Relaxed structures: BaCoF4

Biaxial strain was applied to BaCoF4 in the (001) plane. Positive strain is tensile. The atoms and the rest of the lattice relaxed, so that the only stress is the imposed one.

BaCoF4 (Cmc21), spin-polarized, relaxed in r2SCAN (VASP):
{"group": "Cmc2_1", "cell": {"a": 4.187, "b": 14.435, "c": 5.888}, "sites": [["Ba", "4a", 0, 0.1449, 0.5406], ["Co", "4a", 0, 0.4117, 0.498], ["F", "4a", 0, 0.0755, 0.9884], ["F", "4a", 0, 0.2992, 0.3], ["F", "4a", 0, 0.3339, 0.7751], ["F", "4a", 0, 0.4711, 0.1802]]}

BaCoF4 (Cmc21), spin-polarized, relaxed in PBEsol (VASP):
{"group": "Cmc2_1", "cell": {"a": 4.145, "b": 14.433, "c": 5.853}, "sites": [["Ba", "4a", 0, 0.1459, 0.5446], ["Co", "4a", 0, 0.4127, 0.4981], ["F", "4a", 0, 0.0744, 0.9847], ["F", "4a", 0, 0.2989, 0.3041], ["F", "4a", 0, 0.3354, 0.7764], ["F", "4a", 0, 0.4692, 0.1745]]}

BaCoF4 (Cmc21), -0.5% biaxial strain in the (001) plane, spin-polarized, relaxed in r2SCAN (VASP):
{"group": "Cmc2_1", "cell": {"a": 4.166, "b": 14.364, "c": 5.924}, "sites": [["Ba", "4a", 0, 0.1446, 0.5413], ["Co", "4a", 0, 0.4117, 0.498], ["F", "4a", 0, 0.0744, 0.9869], ["F", "4a", 0, 0.2989, 0.3006], ["F", "4a", 0, 0.3342, 0.7745], ["F", "4a", 0, 0.471, 0.1811]]}

BaCoF4 (Cmc21), -0.5% biaxial strain in the (001) plane, spin-polarized, relaxed in PBEsol (VASP):
{"group": "Cmc2_1", "cell": {"a": 4.124, "b": 14.361, "c": 5.891}, "sites": [["Ba", "4a", 0, 0.1456, 0.5453], ["Co", "4a", 0, 0.4128, 0.4981], ["F", "4a", 0, 0.0731, 0.9828], ["F", "4a", 0, 0.2986, 0.3049], ["F", "4a", 0, 0.3358, 0.7759], ["F", "4a", 0, 0.4691, 0.1753]]}

BaCoF4 (Cmc21), +0.5% biaxial strain in the (001) plane, spin-polarized, relaxed in r2SCAN (VASP):
{"group": "Cmc2_1", "cell": {"a": 4.207, "b": 14.509, "c": 5.853}, "sites": [["Ba", "4a", 0, 0.1452, 0.5399], ["Co", "4a", 0, 0.4117, 0.4982], ["F", "4a", 0, 0.0765, 0.9898], ["F", "4a", 0, 0.2995, 0.2995], ["F", "4a", 0, 0.3337, 0.7756], ["F", "4a", 0, 0.4711, 0.1794]]}

BaCoF4 (Cmc21), +0.5% biaxial strain in the (001) plane, spin-polarized, relaxed in PBEsol (VASP):
{"group": "Cmc2_1", "cell": {"a": 4.166, "b": 14.505, "c": 5.815}, "sites": [["Ba", "4a", 0, 0.1461, 0.5439], ["Co", "4a", 0, 0.4127, 0.498], ["F", "4a", 0, 0.0756, 0.9864], ["F", "4a", 0, 0.2992, 0.3035], ["F", "4a", 0, 0.3351, 0.7769], ["F", "4a", 0, 0.4693, 0.1737]]}

BaCoF4 (Cmc21), +1% biaxial strain in the (001) plane, spin-polarized, relaxed in r2SCAN (VASP):
{"group": "Cmc2_1", "cell": {"a": 4.228, "b": 14.581, "c": 5.818}, "sites": [["Ba", "4a", 0, 0.1457, 0.5392], ["Co", "4a", 0, 0.4118, 0.4984], ["F", "4a", 0, 0.0776, 0.9912], ["F", "4a", 0, 0.2998, 0.299], ["F", "4a", 0, 0.3334, 0.7761], ["F", "4a", 0, 0.4711, 0.1785]]}

BaCoF4 (Cmc21), +1% biaxial strain in the (001) plane, spin-polarized, relaxed in PBEsol (VASP):
{"group": "Cmc2_1", "cell": {"a": 4.187, "b": 14.577, "c": 5.777}, "sites": [["Ba", "4a", 0, 0.1466, 0.5431], ["Co", "4a", 0, 0.4127, 0.4981], ["F", "4a", 0, 0.077, 0.9884], ["F", "4a", 0, 0.2995, 0.3026], ["F", "4a", 0, 0.3346, 0.7774], ["F", "4a", 0, 0.4695, 0.1728]]}

BaCoF4 (Cmc21), +1% biaxial strain in the (001) plane, other dimensions held, spin-polarized, relaxed in r2SCAN (VASP):
{"group": "Cmc2_1", "cell": {"a": 4.228, "b": 14.581, "c": 5.887}, "sites": [["Ba", "4a", 0, 0.1458, 0.5412], ["Co", "4a", 0, 0.4125, 0.4977], ["F", "4a", 0, 0.0763, 0.9875], ["F", "4a", 0, 0.2999, 0.3018], ["F", "4a", 0, 0.3355, 0.7759], ["F", "4a", 0, 0.4706, 0.1783]]}

BaCoF4 (Cmc21), +1% biaxial strain in the (001) plane, other dimensions held, spin-polarized, relaxed in PBEsol (VASP):
{"group": "Cmc2_1", "cell": {"a": 4.187, "b": 14.577, "c": 5.853}, "sites": [["Ba", "4a", 0, 0.1467, 0.5452], ["Co", "4a", 0, 0.4134, 0.4977], ["F", "4a", 0, 0.0756, 0.9835], ["F", "4a", 0, 0.2997, 0.3057], ["F", "4a", 0, 0.337, 0.7773], ["F", "4a", 0, 0.4689, 0.1729]]}
